Relaxed structures: KBrF4

One point defect at a time was put into KBrF4: F vacancy; K vacancy; F interstitial. The perfect cell has 24 atoms. Its lattice was held, and the atoms relaxed.

KBrF4 (I4/mcm), relaxed in r2SCAN:
{"group": "I4/mcm", "cell": {"a": 6.17, "c": 11.058}, "sites": [["Br", "4d", 0, 0.5, 0], ["F", "16l", 0.1551, 0.3449, 0.3774], ["K", "4a", 0, 0, 0.25]]}

A neutral F vacancy in KBrF4 (I4/mcm), 24-atom cell, spin-polarized, relaxed in r2SCAN:
23
Lattice="3.0849 3.0849 -5.5291 3.0849 3.0849 5.5291 6.1698 -6.1698 0" pbc="T T T"
F 8.318 -0.937 -4.166
F 4.037 0.952 -4.156
K 9.236 -3.081 -2.786
K 6.173 -0.018 -2.786
F 7.125 -2.13 -1.384
F 10.2 -0.96 -1.383
F 8.295 0.946 -1.383
F 5.224 2.139 -1.356
F 4.064 -0.913 -1.317
F 2.172 0.98 -1.317
Br 6.177 -3.078 -0.013
Br 3.117 0.032 0.049
Br 9.244 -0.011 -0.028
Br 6.171 3.086 0.009
F 10.188 -0.993 1.325
F 8.262 0.934 1.325
F 4.07 -0.926 1.409
F 2.159 0.985 1.409
F 5.214 2.129 1.362
K 6.156 0.077 2.836
K 3.162 3.071 2.836
F 8.127 -1.128 3.958
F 4.06 0.975 4.206

A neutral F vacancy in KBrF4 (I4/mcm), 24-atom cell, spin-polarized, relaxed in PBEsol:
23
Lattice="3.1001 3.1001 -5.5525 3.1001 3.1001 5.5525 6.2002 -6.2002 0" pbc="T T T"
F 8.338 -0.962 -4.215
F 4.061 0.961 -4.168
K 9.284 -3.094 -2.798
K 6.207 -0.016 -2.798
F 7.146 -2.154 -1.382
F 10.239 -0.972 -1.392
F 8.329 0.939 -1.392
F 4.092 -0.904 -1.31
F 2.197 0.992 -1.31
F 5.261 2.161 -1.344
Br 6.174 -3.126 -0.047
Br 9.283 -0.017 -0.036
Br 6.207 3.107 0.021
Br 3.145 0.045 0.057
F 10.23 -0.997 1.317
F 8.304 0.93 1.317
F 4.104 -0.916 1.412
F 2.184 1.003 1.412
F 5.25 2.15 1.374
K 6.19 0.09 2.871
K 3.191 3.09 2.871
F 8.149 -1.151 3.943
F 4.083 0.983 4.241

A neutral K vacancy in KBrF4 (I4/mcm), 24-atom cell, relaxed in r2SCAN:
{"group": "C222", "cell": {"a": 8.725, "b": 11.058, "c": 8.725}, "sites": [["Br", "4k", 0.25, 0.25, 0.2536], ["Br", "4k", 0.25, 0.25, 0.7505], ["F", "8l", 0.0948, 0.1324, 0.2582], ["F", "8l", 0.0969, 0.373, 0.2528], ["F", "8l", 0.2387, 0.3678, 0.902], ["F", "8l", 0.2434, 0.3729, 0.5935], ["K", "2b", 0, 0.5, 0], ["K", "2c", 0, 0.5, 0.5], ["K", "2d", 0, 0, 0.5]]}

A neutral K vacancy in KBrF4 (I4/mcm), 24-atom cell, relaxed in PBEsol:
{"group": "C222", "cell": {"a": 8.768, "b": 11.105, "c": 8.768}, "sites": [["Br", "4k", 0.25, 0.25, 0.2556], ["Br", "4k", 0.25, 0.25, 0.75], ["F", "8l", 0.0945, 0.1334, 0.2602], ["F", "8l", 0.0984, 0.3732, 0.2542], ["F", "8l", 0.2367, 0.3676, 0.9009], ["F", "8l", 0.242, 0.372, 0.5937], ["K", "2b", 0, 0.5, 0], ["K", "2c", 0, 0.5, 0.5], ["K", "2d", 0, 0, 0.5]]}

A neutral F interstitial in KBrF4 (I4/mcm), 24-atom cell, spin-polarized, relaxed in r2SCAN:
{"group": "C2/m", "cell": {"a": 8.725, "b": 11.058, "c": 8.725, "beta": 90.0}, "sites": [["Br", "4i", 0.2397, 0.5, 0.2587], ["Br", "4i", 0.246, 0, 0.2249], ["F", "2a", 0, 0, 0], ["F", "8j", 0.083, 0.3775, 0.2482], ["F", "8j", 0.1088, 0.1232, 0.7279], ["F", "8j", 0.2282, 0.3759, 0.9209], ["F", "8j", 0.2287, 0.1203, 0.38], ["K", "4g", 0, 0.2321, 0], ["K", "4h", 0, 0.2569, 0.5]]}

A neutral F interstitial in KBrF4 (I4/mcm), 24-atom cell, spin-polarized, relaxed in PBEsol:
{"group": "C2/m", "cell": {"a": 8.768, "b": 11.105, "c": 8.768, "beta": 90.0}, "sites": [["Br", "4i", 0.2381, 0.5, 0.2619], ["Br", "4i", 0.2464, 0, 0.22], ["F", "2a", 0, 0, 0], ["F", "8j", 0.0822, 0.3782, 0.2531], ["F", "8j", 0.1113, 0.1229, 0.7253], ["F", "8j", 0.2247, 0.3763, 0.9244], ["F", "8j", 0.2268, 0.1195, 0.3743], ["K", "4g", 0, 0.2277, 0], ["K", "4h", 0, 0.254, 0.5]]}
